Relaxed structures: Pt4In5Ga3

In Pt4In5Ga3, every Pt atom was replaced by Ni, Pd, Ir or Au. Each began in the structure of Pt4In5Ga3, and the atoms and the lattice relaxed within its symmetry.

Pt4In5Ga3 (P-43m), relaxed in PBEsol:
{"group": "P-43m", "cell": {"a": 6.219}, "sites": [["Ga", "3c", 0, 0.5, 0.5], ["In", "1a", 0, 0, 0], ["In", "1b", 0.5, 0.5, 0.5], ["In", "3d", 0, 0, 0.5], ["Pt", "4e", 0.2555, 0.2555, 0.2555]]}

Ni4In5Ga3 (P-43m), relaxed in PBEsol:
{"group": "P-43m", "cell": {"a": 5.954}, "sites": [["Ga", "3c", 0, 0.5, 0.5], ["In", "1a", 0, 0, 0], ["In", "1b", 0.5, 0.5, 0.5], ["In", "3d", 0, 0, 0.5], ["Ni", "4e", 0.2559, 0.2559, 0.2559]]}

Pd4In5Ga3 (P-43m), relaxed in PBEsol:
{"group": "P-43m", "cell": {"a": 6.204}, "sites": [["Ga", "3c", 0, 0.5, 0.5], ["In", "1a", 0, 0, 0], ["In", "1b", 0.5, 0.5, 0.5], ["In", "3d", 0, 0, 0.5], ["Pd", "4e", 0.2553, 0.2553, 0.2553]]}

Ir4In5Ga3 (P-43m), relaxed in PBEsol:
{"group": "P-43m", "cell": {"a": 6.169}, "sites": [["Ga", "3c", 0, 0.5, 0.5], ["In", "1a", 0, 0, 0], ["In", "1b", 0.5, 0.5, 0.5], ["In", "3d", 0, 0, 0.5], ["Ir", "4e", 0.256, 0.256, 0.256]]}

Au4In5Ga3 (P-43m), relaxed in PBEsol:
{"group": "P-43m", "cell": {"a": 6.398}, "sites": [["Au", "4e", 0.2549, 0.2549, 0.2549], ["Ga", "3c", 0, 0.5, 0.5], ["In", "1a", 0, 0, 0], ["In", "1b", 0.5, 0.5, 0.5], ["In", "3d", 0, 0, 0.5]]}

Ni4In5Ga3 (P-43m), held on the lattice of Pt4In5Ga3, relaxed in r2SCAN:
{"group": "P-43m", "cell": {"a": 6.245}, "sites": [["Ga", "3c", 0, 0.5, 0.5], ["In", "1a", 0, 0, 0], ["In", "1b", 0.5, 0.5, 0.5], ["In", "3d", 0, 0, 0.5], ["Ni", "4e", 0.256, 0.256, 0.256]]}

Ni4In5Ga3 (P-43m), held on the lattice of Pt4In5Ga3, relaxed in PBEsol:
{"group": "P-43m", "cell": {"a": 6.219}, "sites": [["Ga", "3c", 0, 0.5, 0.5], ["In", "1a", 0, 0, 0], ["In", "1b", 0.5, 0.5, 0.5], ["In", "3d", 0, 0, 0.5], ["Ni", "4e", 0.2559, 0.2559, 0.2559]]}
